Ge4RuP4 (P1)

The starting structure is a calculated one from the Alexandria database (agm002179260).

Method
The geometry is from HSE06 (our DFT code, 420 eV cutoff). Values from r2SCAN (our DFT code) and the machine-learned potential PET-MAD-S 1.6 follow a separate relaxation.

Computing times, on virtual CPUs of a shared AMD EPYC server
Method | k-points | One run
HSE06 (our DFT code) | 4×3×3 | 1.7 min on 1 CPU
r2SCAN (our DFT code) | 6×5×4 | 96 s on 1 CPU
TPSS (VASP) | 6×5×4 | not given
DD-r2SCANH (VASP) | 3×3×3 | not given
PET-MAD-S 1.6 | n/a | under 1 s on 1 CPU
One run is the wall time to compute the 9-atom cell from scratch, at fixed geometry with those k-points, plus any analysis of its bands, orbitals and charges, which differs between methods. One run of DD-r2SCANH (VASP) leaves out the run for its permittivity. Semilocal runs correct the energies, forces and stresses of HSE06 (our DFT code) for a coarse k-mesh, and a single run's time leaves them out.

The formation energy's elemental references include orthorhombic P. The HSE06 k-mesh is coarse, which can put its gap about 0.05 eV off.

Properties
Property | HSE06 | r2SCAN | PET-MAD-S 1.6
Band gap (eV) | 1.93 | 1.27 | n/a
Formation energy (eV/atom) | −0.310 | −0.261 | −0.270
Volume per atom (Å³) | 18.00 | 18.15 | 18.30
Bulk modulus (GPa) | n/a | n/a | 97
Harmonic-mean hole mass (m_e) | n/a | 1.07 | n/a
Shear modulus (GPa) | n/a | n/a | 66

In HSE06 the gap is indirect.

Stability
At 0 K, HSE06 finds no imaginary vibration at the zone centre.

Structure
The crystal is triclinic (P1). Its primitive cell in JSON:
{"lattice_angstrom": [[1.6651, -4.7845, 0.0014], [5.765, -0.0001, -0.0007], [0.4725, -2.2963, 5.8755]], "species": ["P", "P", "P", "P", "Ge", "Ge", "Ge", "Ge", "Ru"], "fractional": [[0.1526, 0.0036, 0.3096], [0.3291, 0.2097, 0.7627], [0.6308, 0.3901, 0.1173], [0.7634, 0.6282, 0.5616], [0.237, 0.3306, 0.4283], [0.3556, 0.5791, 0.8813], [0.6668, 0.7636, 0.2237], [0.8397, 0.9635, 0.686], [0.9998, 0.9984, 0.9997]]}